Relaxed structures: Mn2RhB2

In Mn2RhB2, every Rh atom was replaced by Al or Pt. Each began in the structure of Mn2RhB2, and the atoms and the lattice relaxed within its symmetry.

Mn2RhB2 (Cmmm), spin-polarized, relaxed in mBEEF (VASP):
{"group": "Cmmm", "cell": {"a": 2.965, "b": 10.882, "c": 3.068}, "sites": [["B", "4j", 0, 0.2937, 0.5], ["Mn", "4i", 0, 0.1448, 0], ["Rh", "2c", 0, 0.5, 0.5]]}

Mn2PtB2 (Cmmm), spin-polarized, relaxed in PBEsol (our DFT code) (doubtful: it relaxed to a cell whose proportions differ from the given one's by over 8%):
{"group": "Cmmm", "cell": {"a": 2.958, "b": 11.009, "c": 2.959}, "sites": [["B", "4j", 0, 0.2954, 0.5], ["Mn", "4i", 0, 0.1559, 0], ["Pt", "2c", 0, 0.5, 0.5]]}

Mn2PtB2 (Cmmm), spin-polarized, relaxed in mBEEF (VASP):
{"group": "Cmmm", "cell": {"a": 2.948, "b": 10.867, "c": 3.221}, "sites": [["B", "4j", 0, 0.2927, 0.5], ["Mn", "4i", 0, 0.1454, 0], ["Pt", "2c", 0, 0.5, 0.5]]}

Mn2PtB2 (Cmmm), spin-polarized, relaxed in HSE06 (our DFT code):
{"group": "Cmmm", "cell": {"a": 3.033, "b": 10.974, "c": 3.388}, "sites": [["B", "4j", 0, 0.2879, 0.5], ["Mn", "4i", 0, 0.1386, 0], ["Pt", "2c", 0, 0.5, 0.5]]}
